Relaxed structures: LaCrOSe2

Films of LaCrOSe2 with (010) faces were cut to different thicknesses. Each has the bulk's composition, and bare surfaces. Indices refer to the conventional cell of the ordered crystal (C2/m). The in-plane lattice was held at the bulk's, and all atoms relaxed.

LaCrOSe2 (C2/m), spin-polarized, relaxed in r2SCAN:
{"group": "C2/m", "cell": {"a": 11.826, "b": 3.89, "c": 8.335, "beta": 90.15}, "sites": [["Cr", "2a", 0, 0, 0], ["Cr", "2d", 0, 0.5, 0.5], ["La", "4i", 0.2279, 0, 0.6955], ["O", "4i", 0.1639, 0.5, 0.5567], ["Se", "4i", 0.0452, 0, 0.3025], ["Se", "4i", 0.1379, 0.5, 0.9718]]}

The (010) surface of LaCrOSe2 (C2/m), 3.9 Å film, spin-polarized, relaxed in r2SCAN:
20
Lattice="8.3345 0.0287 0 -0.0098 11.826 0 0 0 14.9252" pbc="T T F"
Se 8.331 2.005 5.629
Se -0.006 9.85 5.629
Se 1.921 5.924 6.643
Se 6.404 5.931 6.643
O 4.168 1.861 6.673
O 4.157 9.993 6.673
Cr 0 0 6.825
Cr 4.167 0.014 7.104
La 2.33 2.967 7.458
La 6 2.975 7.467
La 2.325 8.88 7.467
La 5.995 8.888 7.458
Cr 4.162 5.927 7.821
Cr -0.005 5.913 8.1
Se 1.926 0.011 8.282
O 4.162 4.08 8.252
O 4.163 7.774 8.252
Se 6.399 11.844 8.282
Se -0.001 3.937 9.296
Se 8.326 7.918 9.296

The (010) surface of LaCrOSe2 (C2/m), 3.9 Å film, spin-polarized, relaxed in PBEsol:
20
Lattice="8.2194 -0.0003 0 -0.0501 11.6102 0 0 0 14.9252" pbc="T T F"
Se -0.009 1.979 5.67
Se -0.041 9.631 5.67
Se 1.862 5.799 6.567
Se 6.308 5.811 6.567
O 4.1 1.739 6.744
O 4.069 9.871 6.744
Cr 0 0 6.867
Cr 4.11 0 7.313
La 2.238 2.899 7.466
La 5.956 2.906 7.459
La 2.213 8.704 7.459
La 5.931 8.711 7.466
Cr 4.085 5.805 7.613
Cr -0.025 5.805 8.058
O 4.094 4.066 8.181
O 4.075 7.544 8.181
Se 6.333 0.006 8.358
Se 1.837 11.604 8.358
Se -0.016 3.826 9.255
Se -0.034 7.784 9.255

The (010) surface of LaCrOSe2 (C2/m), 5.8 Å film, spin-polarized, relaxed in r2SCAN:
30
Lattice="8.3345 0.0287 0 -0.0098 11.826 0 0 0 16.8503" pbc="T T F"
Se 0.136 1.196 6.193
Se 8.188 10.659 6.193
La 5.605 3.235 6.521
Se 2.421 5.511 6.466
Se 5.903 6.344 6.466
La 2.72 8.619 6.521
O 3.824 1.938 6.575
O 4.5 9.916 6.575
Cr 4.167 0.014 6.751
Cr -0.005 5.913 6.992
Cr 0 0 8.425
Se 5.935 0.623 8.425
La 2.514 2.653 8.425
Se 7.984 3.847 8.425
O 4.568 3.961 8.425
Cr 4.162 5.927 8.425
O 3.757 7.894 8.425
Se 0.341 8.007 8.425
La 5.811 9.201 8.425
Se 2.39 11.232 8.425
Cr -0.005 5.913 9.858
Cr 4.167 0.014 10.099
O 3.824 1.938 10.276
La 5.605 3.235 10.33
La 2.72 8.619 10.33
O 4.5 9.916 10.276
Se 2.421 5.511 10.384
Se 5.903 6.344 10.384
Se 0.136 1.196 10.658
Se 8.188 10.659 10.658

The (010) surface of LaCrOSe2 (C2/m), 5.8 Å film, spin-polarized, relaxed in PBEsol:
30
Lattice="8.2194 -0.0003 0 -0.0501 11.6102 0 0 0 16.8503" pbc="T T F"
Se 0.072 1.359 6.378
Se 8.097 10.25 6.378
La 5.512 3.16 6.524
Se 2.367 5.389 6.484
Se 5.802 6.221 6.484
La 2.657 8.45 6.524
O 3.736 1.857 6.566
O 4.433 9.753 6.566
Cr 4.11 0 6.826
Cr -0.025 5.805 6.959
Cr 0 0 8.425
Se 5.836 0.621 8.425
La 2.41 2.598 8.425
Se 7.865 3.84 8.425
O 4.487 3.859 8.425
Cr 4.085 5.805 8.425
Se 0.305 7.77 8.425
O 3.682 7.75 8.425
La 5.759 9.011 8.425
Se 2.333 10.989 8.425
Cr -0.025 5.805 9.891
Cr 4.11 0 10.024
O 3.736 1.857 10.285
La 5.512 3.16 10.326
La 2.657 8.45 10.326
O 4.433 9.753 10.285
Se 2.367 5.389 10.366
Se 5.802 6.221 10.366
Se 0.072 1.359 10.472
Se 8.097 10.25 10.472

The (010) surface of LaCrOSe2 (C2/m), 7.7 Å film, spin-polarized, relaxed in r2SCAN:
40
Lattice="8.3345 0.0287 0 -0.0098 11.826 0 0 0 18.7755" pbc="T T F"
Se 2.443 5.499 6.313
Se 5.881 6.356 6.313
Se 0.11 1.206 6.461
O 3.899 1.912 6.529
La 5.68 3.249 6.549
La 2.645 8.605 6.549
O 4.426 9.943 6.529
Se 8.215 10.649 6.461
Cr 4.167 0.014 6.835
Cr -0.005 5.913 6.762
La 2.547 2.687 8.273
Se 8.046 4.067 8.283
Cr 4.162 5.927 8.256
Se 0.278 7.788 8.283
La 5.777 9.168 8.273
O 4.621 3.965 8.382
O 3.704 7.889 8.382
Se 5.865 0.556 8.645
Se 2.46 11.298 8.645
Cr 0 0 8.74
Cr -0.005 5.913 10.035
Se 2.465 5.385 10.13
Se 5.86 6.469 10.13
O 3.709 1.976 10.394
O 4.616 9.878 10.394
Cr 4.167 0.014 10.519
Se 0.283 1.875 10.493
La 5.782 3.255 10.503
La 2.542 8.6 10.503
Se 8.041 9.98 10.493
Cr 4.162 5.927 11.941
Cr 0 0 12.014
La 2.65 2.692 12.226
O 4.431 4.03 12.247
O 3.894 7.825 12.247
La 5.675 9.162 12.226
Se 8.22 4.736 12.315
Se 0.105 7.119 12.315
Se 5.886 0.443 12.462
Se 2.438 11.412 12.462

The (010) surface of LaCrOSe2 (C2/m), 7.7 Å film, spin-polarized, relaxed in PBEsol:
40
Lattice="8.2194 -0.0003 0 -0.0501 11.6102 0 0 0 18.7755" pbc="T T F"
Se 2.378 5.373 6.364
Se 5.792 6.237 6.364
O 3.847 1.834 6.523
O 4.322 9.776 6.523
Se 0.099 1.237 6.563
La 5.624 3.17 6.569
La 2.545 8.44 6.569
Se 8.071 10.372 6.563
Cr -0.025 5.805 6.82
Cr 4.11 0 6.927
La 2.507 2.608 8.281
Se 7.936 3.952 8.314
Cr 4.085 5.805 8.261
Se 0.233 7.657 8.314
La 5.662 9.001 8.281
O 4.564 3.871 8.394
O 3.605 7.739 8.394
Cr 0 0 8.748
Se 5.78 0.559 8.662
Se 2.389 11.051 8.662
Cr -0.025 5.805 10.028
Se 2.414 5.245 10.113
Se 5.755 6.364 10.113
O 3.63 1.933 10.382
O 4.539 9.676 10.382
Cr 4.11 0 10.515
Se 0.258 1.852 10.461
La 5.687 3.196 10.494
La 2.482 8.414 10.494
Se 7.911 9.758 10.461
Cr 4.085 5.805 11.848
Cr 0 0 11.956
La 2.57 2.635 12.206
Se 8.096 4.567 12.212
Se 0.074 7.043 12.212
La 5.599 8.975 12.206
O 4.347 3.971 12.253
O 3.822 7.639 12.253
Se 5.817 0.432 12.412
Se 2.352 11.178 12.412
